Crystal record: MgBeHg4S6 (Cm)

This crystal was modelled from MgHg2S3 (Cmc21) by replacing 50% of the Mg by Be in an ordered pattern.

How was it computed?
r2SCAN: meta-GGA DFT (VASP), gave the structure
HSE06: hybrid DFT (VASP), relaxed for itself
PBEsol: plane-wave DFT (Quantum ESPRESSO), relaxed for itself

Computing times, on virtual CPUs of a shared Intel Xeon server
Method | k-points | One run
r2SCAN (VASP) | 5×5×4 | not given
PBEsol (Quantum ESPRESSO) | 5×5×4 | 2.3 min on 8 CPUs
TPSS (VASP) | 5×5×4 | not given
revPBE0 (VASP) | 3×3×2 | not given
HSE06 (VASP) | 3×3×3 | not given
One run is the wall time to compute the 12-atom cell from scratch, at fixed geometry with those k-points, plus any analysis of its bands, orbitals and charges, which differs between methods. Semilocal runs correct the energies, forces and stresses of HSE06 (VASP) for a coarse k-mesh, and a single run's time leaves them out.

Spin-orbit coupling is left out of the properties listed below, though the crystal holds Hg. The formation energy's elemental references include the S8 molecule. The HSE06 k-mesh is coarse, which can put its gap about 0.05 eV off.

Where are the atoms?
The crystal is monoclinic (Cm). Its primitive cell in extended XYZ format, in Å:
12
Lattice="6.0167 -3.4812 -0.0052 6.0167 3.4812 0.0052 0 0.0098 6.6025" pbc="T T T"
Be 6.017 2.326 0.036
Mg 6.017 -2.415 3.301
S 6.017 2.441 4.513
S 6.017 -2.66 0.857
S 7.763 1.3 0.727
S 4.08 -1.184 4.043
S 4.271 1.3 0.727
S 7.953 -1.184 4.043
Hg 7.901 1.247 3.278
Hg 4.048 -1.19 0.006
Hg 4.132 1.247 3.278
Hg 7.985 -1.19 0.006

What is known of its stability?
At 0 K, PBEsol finds no imaginary vibration at the zone centre. Its r2SCAN energy of mixing from MgHg2S3 and BeHg2S3 in the Cmc21 structure is +8 meV/atom.

What does the calculation predict?
Property | r2SCAN | HSE06 | PBEsol
Band gap (eV) | 1.07 | 1.69 | 0.64
Formation energy (eV/atom) | −0.588 | −0.571 | −0.519
Volume per atom (Å³) | 23.05 | 22.97 | 22.51
Bulk modulus (GPa) | 63 | n/a | 64

In r2SCAN the gap is direct; the valence edge is mainly S p and Hg d; the conduction edge is mainly Hg s and S s. revPBE0 typically makes a semiconductor's gap 0.6 eV too wide. The hybrid revPBE0 in the program VASP disagrees on the band gap, giving 2.37 eV.